Bi2Ga2Se3Te3 (R3m)

This crystal was modelled from Bi2Sb2Se3Te3 (R-3m; itself made from Bi2Te3 by substitution) by rearranging the Sb and Bi atoms into a pattern of space group R3m, then replacing Sb by Ga.

VASP relaxed the cell in r2SCAN+rVV10, with PBE PAW potentials (Ga_d, Se, Te, Bi_d), a 450 eV cutoff, Gaussian smearing of 0.1 eV. A copy was also relaxed with rev-vdW-DF2 (VASP).

Computing times, on virtual CPUs of a shared Intel Xeon server
Method | k-points | One run
r2SCAN+rVV10 (VASP) | 8×8×8 | 3.2 min on 16 CPUs
rev-vdW-DF2 (VASP) | 8×8×8 | 2.8 min on 8 CPUs
One run is the wall time to compute the 10-atom cell from scratch, at fixed geometry with those k-points, plus any analysis of its bands, orbitals and charges, which differs between methods.

A machine-learned potential finds that this structure, once disturbed, distorts and gains at least 30 meV per atom.

The crystal is trigonal (R3m). Its primitive cell in POSCAR format:
Bi2Ga2Se3Te3
1.0
2.0286 -3.5137 0
-2.0286 -3.5137 0
0 2.3425 -19.7517
Se Ga Bi Te
3 2 2 3
Direct
0.6118 0.6118 0.8354
0.4963 0.4963 0.489
0.3935 0.3935 0.1805
0.8018 0.8018 0.4053
0.2981 0.2981 0.8942
0.1964 0.1964 0.5892
0.6999 0.6999 0.0996
0.9957 0.9957 0.987
0.8946 0.8946 0.6837
0.112 0.112 0.3361

Ga has 3 Se at 2.62 to 2.87 and 3 Te at 2.71 to 2.97 Å; Bi has 3 Se at 2.84 to 3.07 and 3 Te at 3.00 to 3.23 Å.

Formation energy (eV/atom): r2SCAN+rVV10 gives −0.297, rev-vdW-DF2 gives −0.250
Volume per atom (Å³): r2SCAN+rVV10 gives 28.16, rev-vdW-DF2 gives 28.03

It has no band gap in r2SCAN+rVV10.